Computed properties of HfTaSiGe (Pmmm)

This crystal was modelled from TiTaSiGe (Pmm2; itself made from TiSi by substitution) by replacing Ti by Hf.

Method
PBE: plane-wave DFT (VASP), gave the structure
PET-OMAD-S: machine-learned potential, relaxed for itself

Computing times, on virtual CPUs of a shared server
Method | k-points | One run
PBE (VASP) | 11×5×9 | not given
rSCAN (GPAW) | 11×5×9 | 5.2 min on 8 CPUs
PET-OMAD-S | n/a | under 1 s on 1 CPU
One run is the wall time to compute the 8-atom cell from scratch, at fixed geometry with those k-points, plus any analysis of its bands, orbitals and charges, which differs between methods.

A machine-learned potential finds that this structure, once disturbed, distorts and gains at least 22 meV per atom. The density of states is a broadened average over interpolated bands, and can be 20% or more from the value at the Fermi level itself.

Structure
The crystal is orthorhombic (Pmmm). Its primitive cell in fractional coordinates:
a, b, c = 3.755, 7.618, 4.845 Å; α, β, γ = 90°, 90°, 90°
Si 0 0.7536 0.5508
Si 0 0.2464 0.5508
Hf 0.5 0.5 0.5508
Hf 0 0 0.0508
Ge 0.5 0.2524 0.0508
Ge 0.5 0.7476 0.0508
Ta 0 0.5 0.0508
Ta 0.5 0 0.5508

Stability
At 0 K, PET-OMAD-S finds it unstable, with imaginary vibration at the zone centre (down to 49i cm⁻¹).

Properties
Method | Formation energy (eV/atom) | Volume per atom (Å³) | Density of states at E_F (states/eV per atom)
PBE | −0.302 | 17.32 | 0.42
PET-OMAD-S | −0.375 | 16.82 | n/a

It has no band gap in PBE, and the states at the Fermi level are mainly Ta d and Hf d.